Hg4PNBr3Cl (Cm)

Hg4PNBr3Cl was modelled from Hg4PNCl4 (Cm; itself made from Hg2PCl2 by substitution) by replacing 75% of the Cl by Br in an ordered pattern.

The geometry is from PBEsol (our DFT code, 420 eV cutoff) under symmetry constraints. Values from the machine-learned potential PET-MAD-S 1.6 follow a separate relaxation.

Computing times, on virtual CPUs of a shared Intel Xeon (Granite Rapids) server
Method | k-points | One run
PBEsol (our DFT code) | 5×5×4 | 2.2 min on 1 CPU
PET-MAD-S 1.6 | n/a | under 1 s on 1 CPU
One run is the wall time to compute the 10-atom cell from scratch, at fixed geometry with those k-points, plus any analysis of its bands, orbitals and charges, which differs between methods.

A machine-learned potential finds that this structure, once disturbed, distorts and gains at least 29 meV per atom. Spin-orbit coupling is left out of the properties listed below, though the crystal holds Hg. The formation energy's elemental references include the Br2 molecule and orthorhombic P. In PBEsol, the conduction edge lies off the points of symmetry and was only roughly located, which at times puts the electron mass 10% or more off.

data_Hg4PNBr3Cl
_symmetry_space_group_name_H-M 'Cm'
_symmetry_Int_Tables_number 8
_cell_length_a 8.322
_cell_length_b 7.615
_cell_length_c 7.821
_cell_angle_alpha 90
_cell_angle_beta 117.22
_cell_angle_gamma 90
loop_
_atom_site_label
_atom_site_fract_x
_atom_site_fract_y
_atom_site_fract_z
N1 0.6211 0 0.0687
P1 0.3901 0 0.948
Br1 0.4899 0.2317 0.4777
Br2 0.8918 0 0.776
Cl1 0.1046 0 0.2222
Hg1 0.2561 0.2622 0.0205
Hg2 0.2835 0 0.5984
Hg3 0.717 0 0.3903

Band gap (eV): PBEsol gives 0.67
Formation energy (eV/atom): PBEsol gives −0.269, PET-MAD-S 1.6 gives −0.311
Volume per atom (Å³): PBEsol gives 22.04, PET-MAD-S 1.6 gives 22.89
Bulk modulus (GPa): PET-MAD-S 1.6 gives 56
Harmonic-mean electron mass (m_e): PBEsol gives 0.301

In PBEsol the gap is indirect. Local-orbital PBE in the program SIESTA disagrees on the band gap, giving 0.95 eV.

At 0 K, PET-MAD-S 1.6 finds it unstable, with imaginary vibration in a supercell of 80 atoms (down to 46i cm⁻¹).